Relaxed structures: NiFe

In NiFe, one Fe atom in 16 was replaced by Cr or Cu. All runs used one cell of 32 atoms, in which the atoms and the lattice relaxed.

Cr substituting for Fe in NiFe (P4/mmm), 1 in 16, spin-polarized, relaxed in r2SCAN (doubtful):
{"group": "I4/mmm", "cell": {"a": 10.04, "c": 7.105}, "sites": [["Cr", "2a", 0, 0, 0], ["Fe", "2b", 0, 0, 0.5], ["Fe", "4c", 0, 0.5, 0], ["Fe", "8h", 0.2491, 0.2491, 0.5], ["Fe", "8i", 0, 0.2517, 0], ["Fe", "8j", 0, 0.25, 0.5], ["Ni", "16k", 0.1251, 0.3749, 0.25], ["Ni", "16m", 0.1247, 0.1247, 0.2497]]}

Cr substituting for Fe in NiFe (P4/mmm), 1 in 16, spin-polarized, relaxed in PBEsol (doubtful):
{"group": "I4/mmm", "cell": {"a": 9.85, "c": 7.095}, "sites": [["Cr", "2a", 0, 0, 0], ["Fe", "2b", 0, 0, 0.5], ["Fe", "4c", 0, 0.5, 0], ["Fe", "8h", 0.2498, 0.2498, 0.5], ["Fe", "8i", 0, 0.2483, 0], ["Fe", "8j", 0, 0.2503, 0.5], ["Ni", "16k", 0.1251, 0.3749, 0.25], ["Ni", "16m", 0.1246, 0.1246, 0.2501]]}

Cu substituting for Fe in NiFe (P4/mmm), 1 in 16, spin-polarized, relaxed in r2SCAN:
{"group": "I4/mmm", "cell": {"a": 10.084, "c": 7.021}, "sites": [["Cu", "2a", 0, 0, 0], ["Fe", "2b", 0, 0, 0.5], ["Fe", "4c", 0, 0.5, 0], ["Fe", "8h", 0.2466, 0.2466, 0.5], ["Fe", "8i", 0, 0.2525, 0], ["Fe", "8j", 0, 0.2484, 0.5], ["Ni", "16k", 0.1249, 0.3751, 0.25], ["Ni", "16m", 0.1247, 0.1247, 0.2461]]}

Cu substituting for Fe in NiFe (P4/mmm), 1 in 16, spin-polarized, relaxed in PBEsol:
{"group": "I4/mmm", "cell": {"a": 9.91, "c": 7.031}, "sites": [["Cu", "2a", 0, 0, 0], ["Fe", "2b", 0, 0, 0.5], ["Fe", "4c", 0, 0.5, 0], ["Fe", "8h", 0.2483, 0.2483, 0.5], ["Fe", "8i", 0, 0.2517, 0], ["Fe", "8j", 0, 0.2502, 0.5], ["Ni", "16k", 0.1247, 0.3753, 0.25], ["Ni", "16m", 0.1251, 0.1251, 0.2496]]}
